Magnetic moments of Gd6Ni13Cd4 (Im-3m)

The starting structure is that of Pr6Pd13Cd4 (Im-3m), with Pr replaced by Gd, and Pd replaced by Ni.

Method
VASP relaxed the atoms and the lattice in PBE+U, with PBE PAW potentials (Ni_pv, Cd, Gd), a 520 eV cutoff, Gaussian smearing of 0.1 eV, U = 6 eV on Gd f and 4×4×4 k-points along the computed cell's own vectors. The spins are collinear and spin–orbit coupling is left out, so no moment has an orbital part. An atom's moment is the part within a sphere round it, so the atoms' moments needn't add up to the cell's. In a test, a search of spin orders like the one below ended with antiparallel spins for three in four known antiferromagnets, and with parallel ones for seven in eight ferromagnets.

Computing times, on virtual CPUs of a shared Intel Xeon server
Method | k-points | Work | Runs | Total CPU time
PBE+U (VASP) | 4×4×4 | 1 cell of 23 atoms, relaxed | 4 | 25 h
A total includes any relaxation, mostly from another method's geometry, and further runs for band edges, spin states, other properties or references, whose cells and meshes can differ.

The PBE+U formation energy is against the pure elements, each relaxed by the same method, and has no fitted corrections. In a test on known compounds, such values lay typically 0.05 eV per atom from measured enthalpies, and over 0.18 in one case of ten. It doesn't show whether the crystal is stable against other compounds.

Results
Net spin moment of the 23-atom cell: PBE+U gives 42.87 μB
Formation energy: PBE+U gives −0.289 eV/atom
Volume: PBE+U gives 17.13 Å³ per atom

In PBE+U the state given has parallel spins, and no gap or one of under 0.1 eV. Its spins started with sizes of 1.5 μB on Ni and 7 μB on Gd. The crystal was first relaxed from a start with the spin of Gd opposed to those of the 3d metals, and two other patterns of signs were then tried at that geometry. The first state is the one given. The nearest other had antiparallel spins that cancel, and lay 3 meV per atom of Gd above it. So small a difference leaves the true order open. The relaxation kept the symmetry of the atoms and their starting spins. Any distortions of under 0.02 Å were then averaged out.

Structure
The crystal is cubic (Im-3m). Its 23-atom cell in fractional coordinates:
a, b, c = 8, 8, 8 Å; α, β, γ = 109.47°, 109.47°, 109.47°
Ni 0.3449 0.6551 0
Ni 0 0.3449 0.6551
Ni 0.6551 0 0.3449
Ni 0.3102 0.6551 0.6551
Ni 0.6551 0.3102 0.6551
Ni 0.6898 0.3449 0.3449
Ni 0.3449 0.6898 0.3449
Ni 0.3449 0.3449 0.6898
Ni 0 0.6551 0.3449
Ni 0.6551 0.6551 0.3102
Ni 0.3449 0 0.6551
Ni 0 0 0
Ni 0.6551 0.3449 0
Cd 0 0 0.5
Cd 0.5 0 0
Cd 0 0.5 0
Cd 0.5 0.5 0.5
Gd 0 0.2989 0.2989
Gd 0 0.7011 0.7011
Gd 0.2989 0 0.2989
Gd 0.7011 0.7011 0
Gd 0.7011 0 0.7011
Gd 0.2989 0.2989 0

Spin moments in μB, in the same order of atoms:
PBE+U: −0.07 −0.07 −0.07 −0.07 −0.07 −0.07 −0.07 −0.07 −0.07 −0.07 −0.07 −0.11 −0.07 0.00 0.00 0.00 0.00 6.93 6.93 6.93 6.93 6.93 6.93